Relaxed structures: Hg2Zn5S6Te

One point defect at a time was put into Hg2Zn5S6Te: S vacancy (site 5 of 6); Zn vacancy (site 5 of 5); Hg vacancy (site 1 of 2). The perfect cell has 42 atoms. Its lattice was held, and the atoms relaxed.

Hg2Zn5S6Te (R3m), relaxed in r2SCAN:
{"group": "R3m", "cell": {"a": 3.979, "c": 69.054}, "sites": [["Hg", "3a", 0, 0, 0.2862], ["Hg", "3a", 0, 0, 0.5676], ["S", "3a", 0, 0, 0.1097], ["S", "3a", 0, 0, 0.2498], ["S", "3a", 0, 0, 0.5308], ["S", "3a", 0, 0, 0.6785], ["S", "3a", 0, 0, 0.8203], ["S", "3a", 0, 0, 0.9682], ["Te", "3a", 0, 0, 0.3948], ["Zn", "3a", 0, 0, 0.0018], ["Zn", "3a", 0, 0, 0.1435], ["Zn", "3a", 0, 0, 0.4329], ["Zn", "3a", 0, 0, 0.7119], ["Zn", "3a", 0, 0, 0.8542]]}

A neutral S vacancy (site 5 of 6) in Hg2Zn5S6Te (R3m), 42-atom cell, relaxed in r2SCAN:
41
Lattice="0 6.8922 0 5.9688 -3.4461 0 -1.9896 -1.1487 -23.0179" pbc="T T T"
Zn 1.925 -1.187 -22.857
Zn -0.065 2.26 -22.857
Zn 3.893 2.248 -22.846
S -0.085 -0.049 -22.155
S 3.917 -0.058 -22.101
S 1.909 3.421 -22.101
Zn -0.166 -0.096 -19.854
Zn 3.937 -0.108 -19.776
Zn 1.875 3.464 -19.776
Te 1.88 1.086 -18.82
Te 3.888 -2.397 -18.584
Te -0.132 4.566 -18.584
Zn 1.443 0.833 -16.313
Zn 4.046 -2.641 -15.884
Zn -0.265 4.824 -15.884
S 1.96 -1.233 -15.42
S -0.088 2.314 -15.42
Zn 4.239 2.447 -13.65
Zn 2.132 -1.049 -13.096
Zn 0.158 2.371 -13.096
S 4.132 0.157 -12.541
S 2.202 3.5 -12.541
S 0.143 0.082 -12.448
Zn 4.106 0.121 -10.192
Zn 2.158 3.496 -10.192
Zn 0.104 0.06 -10.123
S 4.099 -2.2 -9.443
S 2.109 1.217 -9.429
S 0.144 4.65 -9.443
Hg 4.025 -2.236 -6.902
Hg 2.04 1.178 -6.888
Hg 0.076 4.604 -6.902
S 2.038 -1.115 -5.765
S 0.053 2.322 -5.765
S 4.044 2.335 -5.817
Hg 3.939 2.274 -3.314
Hg 1.948 -1.167 -3.233
Hg -0.037 2.27 -3.233
S -0.057 -0.033 -2.154
S 3.946 -0.005 -2.163
S 1.969 3.42 -2.163

A neutral S vacancy (site 5 of 6) in Hg2Zn5S6Te (R3m), 42-atom cell, relaxed in PBEsol:
41
Lattice="0 6.8408 0 5.9243 -3.4204 0 -1.9748 -1.1401 -22.8638" pbc="T T T"
Zn 1.917 -1.175 -22.719
Zn -0.059 2.248 -22.719
Zn 3.868 2.233 -22.707
S 3.894 -0.054 -21.961
S -0.079 -0.046 -22.022
S 1.9 3.399 -21.961
Zn -0.166 -0.096 -19.741
Zn 3.921 -0.103 -19.655
Zn 1.871 3.447 -19.655
Te 1.868 1.078 -18.693
Te 3.867 -2.378 -18.439
Te -0.126 4.538 -18.439
Zn 1.411 0.815 -16.192
Zn 4.052 -2.709 -15.746
Zn -0.32 4.864 -15.746
S 1.938 -1.253 -15.33
S -0.116 2.304 -15.33
Zn 4.193 2.421 -13.48
Zn 2.115 -1.041 -13.024
Zn 0.156 2.352 -13.024
S 4.099 0.158 -12.46
S 2.186 3.471 -12.46
S 0.14 0.081 -12.365
Zn 4.071 0.114 -10.111
Zn 2.134 3.469 -10.111
Zn 0.101 0.059 -10.042
S 4.064 -2.185 -9.376
S 2.089 1.206 -9.361
S 0.14 4.612 -9.376
Hg 3.994 -2.224 -6.846
Hg 2.025 1.169 -6.833
Hg 0.07 4.571 -6.846
S 4.012 2.316 -5.78
S 2.02 -1.108 -5.734
S 0.051 2.304 -5.734
Hg 3.922 2.265 -3.293
Hg 1.946 -1.15 -3.226
Hg -0.023 2.26 -3.226
S -0.045 -0.026 -2.155
S 3.928 -0.001 -2.165
S 1.963 3.402 -2.165

A neutral Zn vacancy (site 5 of 5) in Hg2Zn5S6Te (R3m), 42-atom cell, relaxed in r2SCAN:
41
Lattice="0 6.8922 0 5.9688 -3.4461 0 -1.9896 -1.1487 -23.0179" pbc="T T T"
Zn 2.067 -1.104 -22.838
Zn 3.979 2.208 -22.838
Zn -0.078 2.342 -22.838
S 0 0 -22.182
S 1.989 3.446 -22.182
S 3.979 0 -22.128
Zn 0 0 -19.878
Zn 1.99 3.446 -19.878
Te 3.979 -2.02 -18.833
Te 2.23 1.01 -18.833
Te -0.24 4.456 -18.833
Zn 3.979 -2.302 -16.194
Zn 1.985 1.151 -16.194
Zn 0.005 4.598 -16.194
S 1.982 -1.153 -15.467
S 0.008 2.293 -15.468
S 3.98 2.306 -15.468
Zn 1.986 -1.151 -13.131
Zn 0.004 2.295 -13.131
Zn 3.979 2.302 -13.131
S 0 0.001 -12.417
S 3.979 0 -12.428
S 1.99 3.446 -12.417
Zn 0 0.002 -10.079
Zn 3.977 -0.001 -10.086
Zn 1.992 3.445 -10.079
S 3.979 -2.296 -9.378
S 1.991 1.148 -9.378
S -0.001 4.594 -9.386
Hg 3.979 -2.296 -6.831
Hg 1.991 1.148 -6.831
Hg -0.001 4.594 -6.847
S 1.985 -1.151 -5.756
S 0.001 2.301 -5.756
S 3.983 2.296 -5.756
Hg 1.969 -1.161 -3.218
Hg 0 2.321 -3.219
Hg 3.999 2.286 -3.219
S 0 0.019 -2.179
S 3.963 -0.009 -2.179
S 2.006 3.436 -2.179

A neutral Zn vacancy (site 5 of 5) in Hg2Zn5S6Te (R3m), 42-atom cell, relaxed in PBEsol:
41
Lattice="0 6.8408 0 5.9243 -3.4204 0 -1.9748 -1.1401 -22.8638" pbc="T T T"
Zn 2.053 -1.095 -22.681
Zn 3.95 2.191 -22.681
Zn -0.077 2.325 -22.681
S 0 0 -22.039
S 1.975 3.42 -22.039
S 3.95 0 -21.939
Zn 0 0 -19.741
Zn 1.975 3.421 -19.741
Te 3.95 -1.971 -18.723
Te 2.242 0.986 -18.723
Te -0.267 4.406 -18.723
Zn 3.95 -2.283 -16.099
Zn 1.973 1.141 -16.099
Zn 0.002 4.562 -16.099
S 1.966 -1.145 -15.375
S 0.009 2.275 -15.375
S 3.95 2.291 -15.375
Zn 1.97 -1.143 -13.048
Zn 0.004 2.278 -13.048
Zn 3.949 2.285 -13.048
S 0 0 -12.335
S 3.949 0 -12.347
S 1.975 3.42 -12.335
Zn 0 0.001 -10.005
Zn 3.948 -0.001 -10.014
Zn 1.976 3.419 -10.005
S 3.949 -2.279 -9.305
S 1.976 1.139 -9.305
S -0.002 4.56 -9.311
Hg 3.949 -2.279 -6.78
Hg 1.976 1.139 -6.78
Hg -0.001 4.56 -6.79
S 1.971 -1.142 -5.712
S 0.001 2.282 -5.712
S 3.952 2.28 -5.712
Hg 1.961 -1.148 -3.196
Hg 0 2.297 -3.196
Hg 3.964 2.272 -3.196
S 0 0.013 -2.165
S 3.938 -0.006 -2.165
S 1.986 3.414 -2.165

A neutral Hg vacancy (site 1 of 2) in Hg2Zn5S6Te (R3m), 42-atom cell, spin-polarized, relaxed in r2SCAN:
41
Lattice="0 6.8922 0 5.9688 -3.4461 0 -1.9896 -1.1487 -23.0179" pbc="T T T"
S -0.019 -0.011 -22.304
S 3.999 -0.011 -22.303
S 1.99 3.469 -22.303
Zn -0.008 -0.005 -20.024
Zn 3.988 -0.005 -20.024
Zn 1.99 3.456 -20.024
Te 3.979 -2.297 -18.815
Te 1.99 1.149 -18.835
Te 0 4.595 -18.815
Zn 3.979 -2.297 -16.126
Zn 1.99 1.149 -16.139
Zn 0 4.595 -16.126
S 1.989 -1.147 -15.444
S 0.001 2.296 -15.444
S 3.978 2.296 -15.445
Zn 1.989 -1.148 -13.062
Zn 0.001 2.297 -13.062
Zn 3.978 2.297 -13.062
S -0.001 -0.001 -12.381
S 3.979 -0.001 -12.381
S 1.989 3.447 -12.381
Zn -0.003 -0.002 -9.995
Zn 3.979 0.001 -9.995
Zn 1.991 3.445 -9.995
S 3.979 -2.296 -9.319
S 1.987 1.147 -9.321
S 0.001 4.594 -9.319
Hg 3.979 -2.376 -6.704
Hg 2.058 1.188 -6.707
Hg -0.068 4.634 -6.704
S 1.989 -1.148 -5.719
S 0 2.297 -5.719
S 3.978 2.297 -5.599
Hg 1.99 -1.148 -2.967
Hg 0.001 2.297 -2.967
S 3.98 0.261 -2.362
S 2.216 3.316 -2.362
S 5.743 3.316 -2.361
Zn 3.98 0.024 -0.078
Zn 2.011 3.434 -0.078
Zn 5.948 3.434 -0.078

A neutral Hg vacancy (site 1 of 2) in Hg2Zn5S6Te (R3m), 42-atom cell, spin-polarized, relaxed in PBEsol:
41
Lattice="0 6.8408 0 5.9243 -3.4204 0 -1.9748 -1.1401 -22.8638" pbc="T T T"
S -0.02 -0.011 -22.172
S 3.97 -0.012 -22.172
S 1.975 3.444 -22.172
Zn -0.009 -0.005 -19.905
Zn 3.958 -0.005 -19.905
Zn 1.974 3.43 -19.905
Te 3.949 -2.28 -18.688
Te 1.975 1.14 -18.709
Te 0 4.56 -18.688
Zn 3.95 -2.28 -16.018
Zn 1.975 1.14 -16.032
Zn 0 4.561 -16.018
S 1.975 -1.138 -15.337
S 0.002 2.279 -15.337
S 3.948 2.279 -15.337
Zn 1.975 -1.139 -12.968
Zn 0.001 2.28 -12.968
Zn 3.948 2.28 -12.968
S -0.001 0 -12.286
S 3.95 -0.001 -12.286
S 1.975 3.421 -12.286
Zn -0.001 -0.001 -9.914
Zn 3.95 0.002 -9.914
Zn 1.976 3.42 -9.914
S 3.95 -2.279 -9.237
S 1.974 1.139 -9.238
S 0.001 4.56 -9.237
Hg 3.95 -2.357 -6.65
Hg 2.041 1.178 -6.65
Hg -0.067 4.599 -6.65
S 1.975 -1.14 -5.673
S 0 2.28 -5.673
S 3.949 2.28 -5.544
Hg 1.975 -1.14 -2.949
Hg 0.001 2.28 -2.949
S 3.95 0.282 -2.37
S 2.219 3.28 -2.37
S 5.68 3.279 -2.37
Zn 3.95 0.022 -0.097
Zn 1.994 3.409 -0.097
Zn 5.905 3.409 -0.097
